Computed properties of TiPdZn2 (F-43m)

The starting structure is a calculated one from the Open Quantum Materials Database.

Method
We optimised the atoms and lattice with plane-wave r2SCAN in our DFT code, keeping the symmetry. For comparison we relaxed it with PBEsol (our DFT code).

Computing times, on virtual CPUs of a shared AMD EPYC server
Method | k-points | One run
r2SCAN (our DFT code) | 10×10×10 | 27 s on 1 CPU
PBEsol (our DFT code) | 10×10×10 | 14 s on 1 CPU
LAK (VASP) | 10×10×10 | not given
SCAN+rVV10 (VASP) | 10×10×10 | not given
HSE06 (our DFT code) | 8×8×8 | 69 s on 2 CPUs
HSE12 (our DFT code) | 8×8×8 | 78 s on 2 CPUs
RPA@r2SCAN (VASP) | n/a | not given
PBEsol+DMFT (w2dynamics) | 18×18×18 | not given
One run is the wall time to compute the 4-atom cell from scratch, at fixed geometry with those k-points, plus any analysis of its bands, orbitals and charges, which differs between methods. The RPA's time for a cell covers about twenty starts of its program, on the primitive cell and several k-meshes, which count as one run. DMFT's k-points and times are for primitive cells, which can have fewer atoms, and one run covers its bands and all the iterations of its loop.

The plasma energy is the unscreened one, from the bands' slopes on the Fermi surface, which was sampled on a fine grid of its own, and not on the k-mesh. It is not the plasmon's energy, which is shifted by transitions between bands. Among metals that have been measured, Drude fits to optical data mostly come within 10% of such values for simple and noble metals. They are up to about 40% lower for transition metals and their compounds, and lower still for strongly correlated ones. The resistivity is only the part that phonons cause in a perfect, ordered crystal, by the Boltzmann equation with harmonic phonons and no thermal expansion. ABINIT's is scaled to our DFT code's PBEsol plasma energy. In tests, half of 74 compounds measured 1.1 to 2 times r2SCAN's value, or 1.2 to 2.1 times PBEsol's, in part from their defects. A quarter measured more, carbides often several times as much, and a few about a third less than was computed.

Properties
Property | r2SCAN | PBEsol
Formation energy (eV/atom) | −0.423 | −0.418
Volume per atom (Å³) | 14.49 | 14.24
Resistivity from phonons at 300 K (mean over directions), in μΩ cm | 44.7 | 50.4
Drude plasma energy (mean over directions), in eV | 3.14 | 2.99

It has no band gap in r2SCAN, and the states at the Fermi level are mainly Ti d. It has none in HSE06 or HSE12 either. Dynamical mean-field theory (PBEsol+DMFT in w2dynamics; U = 5.1 eV and J = 0.7 eV on Pd d; U = 3.7 eV and J = 0.57 eV on Ti d) describes the paramagnet at 600 K. Such results depend on U and J. The paramagnet is a Fermi liquid. It has a mass enhancement of 1.2 and no large unscreened d moment.

Stability
At 0 K, r2SCAN finds no imaginary vibration in a supercell of 256 atoms. The RPA's numerical error is about 5 meV per atom in a crystal with a clear gap and 15 in one without, or at times three times that, so it doesn't resolve smaller differences. In RPA@r2SCAN (VASP), at the r2SCAN geometry, this crystal's formation energy from the elements is −0.416 eV/atom.

Structure
The crystal is cubic (F-43m). Its primitive cell in fractional coordinates:
a, b, c = 4.344, 4.344, 4.344 Å; α, β, γ = 60°, 60°, 60°
Ti 0 0 0
Zn 0.5 0.5 0.5
Zn 0.25 0.25 0.25
Pd 0.75 0.75 0.75